BaSrBi5Sb (P4/mmm)

This crystal was derived from BaSrBi6 (P4/mmm; itself made from BaBi3 by substitution) by replacing 16.7% of the Bi by Sb in an ordered pattern.

Method
We optimised the atoms and lattice with plane-wave PBEsol in VASP, keeping the symmetry. For comparison we relaxed it with the machine-learned potential MACE-MPA-0.

Computing times, on virtual CPUs of a shared server
Method | k-points | One run
PBEsol (VASP) | 7×7×4 | 3.7 min on 2 CPUs
r2SCAN (VASP) | 7×7×4 | 14 min on 1 CPU
MACE-MPA-0 | n/a | under 1 s on 1 CPU
One run is the wall time to compute the 8-atom cell from scratch, at fixed geometry with those k-points, plus any analysis of its bands, orbitals and charges, which differs between methods.

A machine-learned potential finds that this structure, once disturbed, distorts and gains at least 7 meV per atom. The density of states is a broadened average over interpolated bands, and can be 20% or more from the value at the Fermi level itself. In a related crystal, the density of states within 0.4 eV of E_F still moved on a denser k-mesh.

Structure
data_BaSrBi5Sb
_symmetry_space_group_name_H-M 'P4/mmm'
_symmetry_Int_Tables_number 123
_cell_length_a 4.941
_cell_length_b 4.941
_cell_length_c 10.293
_cell_angle_alpha 90
_cell_angle_beta 90
_cell_angle_gamma 90
loop_
_atom_site_label
_atom_site_fract_x
_atom_site_fract_y
_atom_site_fract_z
Sr1 0 0 0.5
Ba1 0 0 0
Sb1 0.5 0.5 0
Bi1 0 0.5 0.2533
Bi2 0.5 0.5 0.5

Stability
At 0 K, MACE-MPA-0 finds a vibration that is very soft or unstable.

Properties
Property | Method and value
Formation energy (eV/atom) | PBEsol gives −0.496, MACE-MPA-0 gives −0.465
Volume per atom (Å³) | PBEsol gives 31.41, MACE-MPA-0 gives 33.23
Bulk modulus (GPa) | MACE-MPA-0 gives 43
Density of states within 0.4 eV of E_F (states/eV per atom) | PBEsol gives 0.55

It has no band gap in PBEsol, and the states at the Fermi level are mainly Bi p.